Relaxed structures: Y2BiO2

Hydrostatic pressure was applied to Y2BiO2. The atoms and the lattice relaxed at each pressure.

Y2BiO2 (I4/mmm), relaxed in r2SCAN (our DFT code):
{"group": "I4/mmm", "cell": {"a": 3.869, "c": 13.491}, "sites": [["Bi", "2a", 0, 0, 0], ["O", "4d", 0, 0.5, 0.25], ["Y", "4e", 0, 0, 0.3314]]}

Y2BiO2 (I4/mmm), relaxed in LDA (VASP):
{"group": "I4/mmm", "cell": {"a": 3.807, "c": 13.21}, "sites": [["Bi", "2a", 0, 0, 0], ["O", "4d", 0, 0.5, 0.25], ["Y", "4e", 0, 0, 0.3325]]}

Y2BiO2 (I4/mmm), at 2.5 GPa, relaxed in r2SCAN (our DFT code):
{"group": "I4/mmm", "cell": {"a": 3.836, "c": 13.295}, "sites": [["Bi", "2a", 0, 0, 0], ["O", "4d", 0, 0.5, 0.25], ["Y", "4e", 0, 0, 0.3329]]}

Y2BiO2 (I4/mmm), at 2.5 GPa, relaxed in PBEsol (our DFT code):
{"group": "I4/mmm", "cell": {"a": 3.805, "c": 13.153}, "sites": [["Bi", "2a", 0, 0, 0], ["O", "4d", 0, 0.5, 0.25], ["Y", "4e", 0, 0, 0.3335]]}

Y2BiO2 (I4/mmm), at 2.5 GPa, relaxed in LDA (VASP):
{"group": "I4/mmm", "cell": {"a": 3.777, "c": 13.024}, "sites": [["Bi", "2a", 0, 0, 0], ["O", "4d", 0, 0.5, 0.25], ["Y", "4e", 0, 0, 0.334]]}

Y2BiO2 (I4/mmm), at 5 GPa, relaxed in r2SCAN (our DFT code):
{"group": "I4/mmm", "cell": {"a": 3.808, "c": 13.125}, "sites": [["Bi", "2a", 0, 0, 0], ["O", "4d", 0, 0.5, 0.25], ["Y", "4e", 0, 0, 0.3342]]}

Y2BiO2 (I4/mmm), at 5 GPa, relaxed in PBEsol (our DFT code):
{"group": "I4/mmm", "cell": {"a": 3.777, "c": 12.982}, "sites": [["Bi", "2a", 0, 0, 0], ["O", "4d", 0, 0.5, 0.25], ["Y", "4e", 0, 0, 0.3349]]}

Y2BiO2 (I4/mmm), at 5 GPa, relaxed in LDA (VASP):
{"group": "I4/mmm", "cell": {"a": 3.751, "c": 12.863}, "sites": [["Bi", "2a", 0, 0, 0], ["O", "4d", 0, 0.5, 0.25], ["Y", "4e", 0, 0, 0.3353]]}

Y2BiO2 (I4/mmm), at 7.5 GPa, relaxed in r2SCAN (our DFT code):
{"group": "I4/mmm", "cell": {"a": 3.782, "c": 12.976}, "sites": [["Bi", "2a", 0, 0, 0], ["O", "4d", 0, 0.5, 0.25], ["Y", "4e", 0, 0, 0.3354]]}

Y2BiO2 (I4/mmm), at 7.5 GPa, relaxed in PBEsol (our DFT code):
{"group": "I4/mmm", "cell": {"a": 3.751, "c": 12.834}, "sites": [["Bi", "2a", 0, 0, 0], ["O", "4d", 0, 0.5, 0.25], ["Y", "4e", 0, 0, 0.336]]}

Y2BiO2 (I4/mmm), at 7.5 GPa, relaxed in LDA (VASP):
{"group": "I4/mmm", "cell": {"a": 3.728, "c": 12.721}, "sites": [["Bi", "2a", 0, 0, 0], ["O", "4d", 0, 0.5, 0.25], ["Y", "4e", 0, 0, 0.3364]]}
